Relaxed structures: NaLiSn4As4

Biaxial strain was applied to NaLiSn4As4 in the (001) plane. Positive strain is tensile. Indices refer to the conventional cell of the ordered crystal (P2/m). On the hexagonal axes of the simpler crystal in which Li and Na aren't told apart, (001) is of the type {0001}. The atoms and the rest of the lattice relaxed, so that the only stress is the imposed one.

NaLiSn4As4 (P2/m), relaxed in r2SCAN:
{"group": "P2/m", "cell": {"a": 6.97, "b": 3.997, "c": 9.228, "beta": 103.54}, "sites": [["As", "2m", 0.3949, 0, 0.214], ["As", "2n", 0.0926, 0.5, 0.795], ["Li", "1a", 0, 0, 0], ["Na", "1e", 0.5, 0.5, 0], ["Sn", "2m", 0.22, 0, 0.6448], ["Sn", "2n", 0.2802, 0.5, 0.3678]]}

NaLiSn4As4 (P2/m), -1.6% biaxial strain in the (001) plane, relaxed in r2SCAN:
{"group": "P-1", "cell": {"a": 3.934, "b": 6.858, "c": 9.298, "alpha": 103.12, "beta": 90.01, "gamma": 90.01}, "sites": [["As", "2i", 0.0001, 0.3938, 0.2143], ["As", "2i", 0.4999, 0.0925, 0.7949], ["Li", "1a", 0, 0, 0], ["Na", "1e", 0.5, 0.5, 0], ["Sn", "2i", 0.0002, 0.7792, 0.3557], ["Sn", "2i", 0.4999, 0.7203, 0.6306]]}

NaLiSn4As4 (P2/m), -1.6% biaxial strain in the (001) plane, relaxed in PBE:
{"group": "P-1", "cell": {"a": 3.979, "b": 6.922, "c": 9.37, "alpha": 76.63, "beta": 89.98, "gamma": 89.99}, "sites": [["As", "2i", 0.0001, 0.3927, 0.7866], ["As", "2i", 0.4999, 0.0899, 0.2019], ["Li", "1a", 0, 0, 0], ["Na", "1e", 0.5, 0.5, 0], ["Sn", "2i", 0.0003, 0.7814, 0.6467], ["Sn", "2i", 0.4998, 0.7178, 0.371]]}

NaLiSn4As4 (P2/m), -0.8% biaxial strain in the (001) plane, relaxed in r2SCAN:
{"group": "P-1", "cell": {"a": 3.966, "b": 6.913, "c": 9.266, "alpha": 76.64, "beta": 89.98, "gamma": 89.99}, "sites": [["As", "2i", 0.0001, 0.3945, 0.786], ["As", "2i", 0.4999, 0.0925, 0.2051], ["Li", "1a", 0, 0, 0], ["Na", "1e", 0.5, 0.5, 0], ["Sn", "2i", 0.0003, 0.7797, 0.6447], ["Sn", "2i", 0.4997, 0.7198, 0.3686]]}

NaLiSn4As4 (P2/m), -0.8% biaxial strain in the (001) plane, relaxed in PBE:
{"group": "P-1", "cell": {"a": 4.012, "b": 6.978, "c": 9.322, "alpha": 76.54, "beta": 89.99, "gamma": 89.99}, "sites": [["As", "2i", 0.0001, 0.3932, 0.7866], ["As", "2i", 0.4999, 0.0902, 0.2019], ["Li", "1a", 0, 0, 0], ["Na", "1e", 0.5, 0.5, 0], ["Sn", "2i", 0.0002, 0.7814, 0.6467], ["Sn", "2i", 0.4998, 0.7183, 0.3702]]}

NaLiSn4As4 (P2/m), +0.8% biaxial strain in the (001) plane, relaxed in r2SCAN:
{"group": "P-1", "cell": {"a": 4.03, "b": 7.025, "c": 9.18, "alpha": 103.7, "beta": 90.01, "gamma": 90.01}, "sites": [["As", "2i", 0.0001, 0.3958, 0.2142], ["As", "2i", 0.5, 0.0926, 0.7952], ["Li", "1a", 0, 0, 0], ["Na", "1e", 0.5, 0.5, 0], ["Sn", "2i", 0.0001, 0.7806, 0.3551], ["Sn", "2i", 0.4999, 0.7199, 0.6328]]}

NaLiSn4As4 (P2/m), +0.8% biaxial strain in the (001) plane, relaxed in PBE:
{"group": "P-1", "cell": {"a": 4.076, "b": 7.09, "c": 9.199, "alpha": 103.89, "beta": 90.0, "gamma": 90.01}, "sites": [["As", "2i", 0.0001, 0.3954, 0.2127], ["As", "2i", 0.4999, 0.0903, 0.7995], ["Li", "1a", 0, 0, 0], ["Na", "1e", 0.5, 0.5, 0], ["Sn", "2i", 0.0001, 0.783, 0.3527], ["Sn", "2i", 0.4999, 0.7179, 0.6319]]}

NaLiSn4As4 (P2/m), +1.6% biaxial strain in the (001) plane, relaxed in r2SCAN:
{"group": "P-1", "cell": {"a": 4.062, "b": 7.081, "c": 9.121, "alpha": 76.1, "beta": 90.0, "gamma": 89.99}, "sites": [["As", "2i", 0, 0.6036, 0.2139], ["As", "2i", 0.4999, 0.0927, 0.2041], ["Li", "1a", 0, 0, 0], ["Na", "1e", 0.5, 0.5, 0], ["Sn", "2i", 0.0001, 0.7811, 0.6451], ["Sn", "2i", 0.5, 0.72, 0.3663]]}

NaLiSn4As4 (P2/m), +1.6% biaxial strain in the (001) plane, relaxed in PBE:
{"group": "P-1", "cell": {"a": 4.109, "b": 7.147, "c": 9.136, "alpha": 76.01, "beta": 89.98, "gamma": 89.99}, "sites": [["As", "2i", 0.0001, 0.3951, 0.7881], ["As", "2i", 0.4997, 0.091, 0.2001], ["Li", "1a", 0, 0, 0], ["Na", "1e", 0.5, 0.5, 0], ["Sn", "2i", 0.0004, 0.7819, 0.6477], ["Sn", "2i", 0.4998, 0.7188, 0.3671]]}

NaLiSn4As4 (P2/m), +1.6% biaxial strain in the (001) plane, other dimensions held, relaxed in r2SCAN:
{"group": "P-1", "cell": {"a": 4.062, "b": 7.081, "c": 9.231, "alpha": 76.3, "beta": 89.98, "gamma": 89.99}, "sites": [["As", "2i", 0, 0.6033, 0.2153], ["As", "2i", 0.4999, 0.9074, 0.794], ["Li", "1a", 0, 0, 0], ["Na", "1e", 0.5, 0.5, 0], ["Sn", "2i", 0, 0.7805, 0.6451], ["Sn", "2i", 0.4999, 0.7203, 0.3663]]}

NaLiSn4As4 (P2/m), +1.6% biaxial strain in the (001) plane, other dimensions held, relaxed in PBE:
{"group": "P-1", "cell": {"a": 4.109, "b": 7.147, "c": 9.27, "alpha": 76.07, "beta": 89.99, "gamma": 89.99}, "sites": [["As", "2i", 0.0003, 0.3956, 0.7864], ["As", "2i", 0.4997, 0.0909, 0.2023], ["Li", "1a", 0, 0, 0], ["Na", "1e", 0.5, 0.5, 0], ["Sn", "2i", 0.0004, 0.7821, 0.6475], ["Sn", "2i", 0.4996, 0.7186, 0.3668]]}
